Relaxed structures: YCrO3

In YCrO3, the spins of the Cr atoms were started parallel, alternating in sign from one plane of Cr to the next, or absent. Indices refer to the conventional cell of the ordered crystal (Pnma). The atoms, the lattice and the sizes of the moments relaxed in each state.

YCrO3 (Pnma), spins ferromagnetic, relaxed in PBE (Quantum ESPRESSO):
{"group": "Pnma", "cell": {"a": 5.582, "b": 7.592, "c": 5.267}, "sites": [["Cr", "4a", 0, 0, 0], ["O", "4c", 0.0384, 0.75, 0.1102], ["O", "8d", 0.1973, 0.5564, 0.6924], ["Y", "4c", 0.0695, 0.25, 0.4805]]}

YCrO3 (Pnma), spins alternating (001) planes, relaxed in PBE (Quantum ESPRESSO):
{"group": "Pnma", "cell": {"a": 5.566, "b": 7.594, "c": 5.263}, "sites": [["Cr", "4a", 0, 0, 0], ["O", "4c", 0.0387, 0.75, 0.89], ["O", "8d", 0.1991, 0.5552, 0.306], ["Y", "4c", 0.0684, 0.25, 0.5189]]}

YCrO3 (Pnma), spins alternating (010) planes, relaxed in PBE (Quantum ESPRESSO):
{"group": "Pnma", "cell": {"a": 5.585, "b": 7.576, "c": 5.262}, "sites": [["Cr", "4a", 0, 0, 0], ["O", "4c", 0.0357, 0.75, 0.1074], ["O", "8d", 0.1968, 0.5558, 0.6914], ["Y", "4c", 0.0703, 0.25, 0.4805]]}

YCrO3 (Pnma), spins alternating (110) planes, relaxed in PBE (Quantum ESPRESSO):
{"group": "Pnma", "cell": {"a": 5.568, "b": 7.58, "c": 5.261}, "sites": [["Cr", "4a", 0, 0, 0], ["O", "4c", 0.0364, 0.25, 0.1076], ["O", "8d", 0.1985, 0.0547, 0.6931], ["Y", "4c", 0.0691, 0.75, 0.4813]]}

YCrO3 (Pnma), no spin, relaxed in PBE (Quantum ESPRESSO):
{"group": "Pnma", "cell": {"a": 5.607, "b": 7.442, "c": 5.165}, "sites": [["Cr", "4a", 0, 0, 0], ["O", "4c", 0.027, 0.75, 0.1015], ["O", "8d", 0.1994, 0.551, 0.6899], ["Y", "4c", 0.0763, 0.25, 0.4768]]}
